Cubic Li4Mg4BiAs3 from first principles

This crystal was modelled from LiMgAs (F-43m) by replacing 25% of the As by Bi in an ordered pattern.

PBEsol: plane-wave DFT (VASP), gave the structure
G0W0@r2SCAN: many-body GW (VASP), at the PBEsol geometry
PET-OMAD-S: machine-learned potential, relaxed for itself

Computing times, on virtual CPUs of a shared AMD EPYC server
Method | k-points | One run
PBEsol (VASP) | 4×4×4 | 39 s on 1 CPU
DD-r2SCANH (VASP) | 2×2×2 | 3 min on 1 CPU
G0W0@r2SCAN (VASP) | 2×2×2 | 7 min on 16 CPUs
evGW0@r2SCAN (VASP) | 2×2×2 | 5.6 min on 16 CPUs
PET-OMAD-S | n/a | under 1 s on 1 CPU
One run is the wall time to compute the 12-atom cell from scratch, at fixed geometry with those k-points, plus any analysis of its bands, orbitals and charges, which differs between methods. One run of DD-r2SCANH (VASP) leaves out the run for its permittivity.

The G0W0@r2SCAN gap is rough, as its basis and k-mesh aren't fully converged. Spin-orbit coupling is left out of the properties listed below, though the crystal holds Bi.

data_Li4Mg4BiAs3
_symmetry_space_group_name_H-M 'P-43m'
_symmetry_Int_Tables_number 215
_cell_length_a 6.303
_cell_length_b 6.303
_cell_length_c 6.303
_cell_angle_alpha 90
_cell_angle_beta 90
_cell_angle_gamma 90
loop_
_atom_site_label
_atom_site_fract_x
_atom_site_fract_y
_atom_site_fract_z
Li1 0.2456 0.2456 0.7544
Mg1 0.2403 0.2403 0.2403
Bi1 0.5 0.5 0.5
As1 0 0 0.5

Band gap (eV): PBEsol gives 0.59, G0W0@r2SCAN gives 1.46
Formation energy (eV/atom): PBEsol gives −0.640, PET-OMAD-S gives −0.644
Volume per atom (Å³): PBEsol gives 20.86, PET-OMAD-S gives 20.88
Bulk modulus (GPa): PBEsol gives 44, PET-OMAD-S gives 43
Harmonic-mean electron mass (m_e): PBEsol gives 0.173

In PBEsol the gap is direct in this ordered cell; the valence edge is mainly As p and Bi p. The self-consistent evGW0@r2SCAN in the program VASP gives a band gap of 1.44 eV.

At 0 K, PBEsol finds no imaginary vibration at the zone centre. Its PBEsol energy of mixing from LiMgAs and LiMgBi in the F-43m structure is +24 meV/atom.